Relaxed structures: ZrTaNb4N6

In ZrTaNb4N6, every Zr atom was replaced by Ti or Hf. Each began in the structure of ZrTaNb4N6, and the atoms and the lattice relaxed within its symmetry.

ZrTaNb4N6 (P-6m2), relaxed in PBEsol (our DFT code):
{"group": "P-6m2", "cell": {"a": 2.982, "c": 16.555}, "sites": [["N", "2i", "2/3", "1/3", 0.0825], ["N", "2i", "2/3", "1/3", 0.2488], ["N", "2i", "2/3", "1/3", 0.4121], ["Nb", "2g", 0, 0, 0.1664], ["Nb", "2h", "1/3", "2/3", 0.3326], ["Ta", "1c", "1/3", "2/3", 0], ["Zr", "1b", 0, 0, 0.5]]}

ZrTaNb4N6 (P-6m2), relaxed in GAM (VASP):
{"group": "P-6m2", "cell": {"a": 3.011, "c": 16.742}, "sites": [["N", "2i", "2/3", "1/3", 0.0824], ["N", "2i", "2/3", "1/3", 0.2486], ["N", "2i", "2/3", "1/3", 0.4117], ["Nb", "2g", 0, 0, 0.1662], ["Nb", "2h", "1/3", "2/3", 0.3323], ["Ta", "1c", "1/3", "2/3", 0], ["Zr", "1b", 0, 0, 0.5]]}

ZrTaNb4N6 (P-6m2), relaxed in LDA (VASP):
{"group": "P-6m2", "cell": {"a": 2.981, "c": 16.551}, "sites": [["N", "2i", "2/3", "1/3", 0.0817], ["N", "2i", "2/3", "1/3", 0.2489], ["N", "2i", "2/3", "1/3", 0.4132], ["Nb", "2g", 0, 0, 0.1662], ["Nb", "2h", "1/3", "2/3", 0.3329], ["Ta", "1c", "1/3", "2/3", 0], ["Zr", "1b", 0, 0, 0.5]]}

ZrTaNb4N6 (P-6m2), relaxed in r2SCAN+SOC (our DFT code):
{"group": "P-6m2", "cell": {"a": 2.994, "c": 16.751}, "sites": [["N", "2i", "2/3", "1/3", 0.0824], ["N", "2i", "2/3", "1/3", 0.2489], ["N", "2i", "2/3", "1/3", 0.4122], ["Nb", "2g", 0, 0, 0.1664], ["Nb", "2h", "1/3", "2/3", 0.3327], ["Ta", "1c", "1/3", "2/3", 0], ["Zr", "1b", 0, 0, 0.5]]}

ZrTaNb4N6 (P-6m2), relaxed in HSE06 (our DFT code):
{"group": "P-6m2", "cell": {"a": 2.978, "c": 16.643}, "sites": [["N", "2i", "2/3", "1/3", 0.0831], ["N", "2i", "2/3", "1/3", 0.2494], ["N", "2i", "2/3", "1/3", 0.4124], ["Nb", "2g", 0, 0, 0.1668], ["Nb", "2h", "1/3", "2/3", 0.3331], ["Ta", "1c", "1/3", "2/3", 0], ["Zr", "1b", 0, 0, 0.5]]}

TiTaNb4N6 (P-6m2), relaxed in PBEsol (our DFT code):
{"group": "P-6m2", "cell": {"a": 2.949, "c": 16.338}, "sites": [["N", "2i", "2/3", "1/3", 0.0841], ["N", "2i", "2/3", "1/3", 0.2534], ["N", "2i", "2/3", "1/3", 0.4204], ["Nb", "2g", 0, 0, 0.1696], ["Nb", "2h", "1/3", "2/3", 0.3387], ["Ta", "1c", "1/3", "2/3", 0], ["Ti", "1b", 0, 0, 0.5]]}

TiTaNb4N6 (P-6m2), relaxed in GAM (VASP):
{"group": "P-6m2", "cell": {"a": 2.976, "c": 16.526}, "sites": [["N", "2i", "2/3", "1/3", 0.0839], ["N", "2i", "2/3", "1/3", 0.253], ["N", "2i", "2/3", "1/3", 0.4199], ["Nb", "2g", 0, 0, 0.1692], ["Nb", "2h", "1/3", "2/3", 0.3382], ["Ta", "1c", "1/3", "2/3", 0], ["Ti", "1b", 0, 0, 0.5]]}

TiTaNb4N6 (P-6m2), relaxed in LDA (VASP):
{"group": "P-6m2", "cell": {"a": 2.948, "c": 16.343}, "sites": [["N", "2i", "2/3", "1/3", 0.0833], ["N", "2i", "2/3", "1/3", 0.2535], ["N", "2i", "2/3", "1/3", 0.4213], ["Nb", "2g", 0, 0, 0.1693], ["Nb", "2h", "1/3", "2/3", 0.3391], ["Ta", "1c", "1/3", "2/3", 0], ["Ti", "1b", 0, 0, 0.5]]}

TiTaNb4N6 (P-6m2), relaxed in r2SCAN+SOC (our DFT code):
{"group": "P-6m2", "cell": {"a": 2.961, "c": 16.528}, "sites": [["N", "2i", "2/3", "1/3", 0.084], ["N", "2i", "2/3", "1/3", 0.2535], ["N", "2i", "2/3", "1/3", 0.4205], ["Nb", "2g", 0, 0, 0.1696], ["Nb", "2h", "1/3", "2/3", 0.3389], ["Ta", "1c", "1/3", "2/3", 0], ["Ti", "1b", 0, 0, 0.5]]}

TiTaNb4N6 (P-6m2), relaxed in HSE06 (our DFT code):
{"group": "P-6m2", "cell": {"a": 2.944, "c": 16.43}, "sites": [["N", "2i", "2/3", "1/3", 0.0846], ["N", "2i", "2/3", "1/3", 0.2539], ["N", "2i", "2/3", "1/3", 0.4205], ["Nb", "2g", 0, 0, 0.1699], ["Nb", "2h", "1/3", "2/3", 0.3391], ["Ta", "1c", "1/3", "2/3", 0], ["Ti", "1b", 0, 0, 0.5]]}

HfTaNb4N6 (P-6m2), relaxed in GAM (VASP):
{"group": "P-6m2", "cell": {"a": 3.005, "c": 16.71}, "sites": [["Hf", "1b", 0, 0, 0.5], ["N", "2i", "2/3", "1/3", 0.0827], ["N", "2i", "2/3", "1/3", 0.2495], ["N", "2i", "2/3", "1/3", 0.4139], ["Nb", "2g", 0, 0, 0.1667], ["Nb", "2h", "1/3", "2/3", 0.3331], ["Ta", "1c", "1/3", "2/3", 0]]}

HfTaNb4N6 (P-6m2), relaxed in LDA (VASP):
{"group": "P-6m2", "cell": {"a": 2.975, "c": 16.522}, "sites": [["Hf", "1b", 0, 0, 0.5], ["N", "2i", "2/3", "1/3", 0.082], ["N", "2i", "2/3", "1/3", 0.2497], ["N", "2i", "2/3", "1/3", 0.4153], ["Nb", "2g", 0, 0, 0.1667], ["Nb", "2h", "1/3", "2/3", 0.3338], ["Ta", "1c", "1/3", "2/3", 0]]}
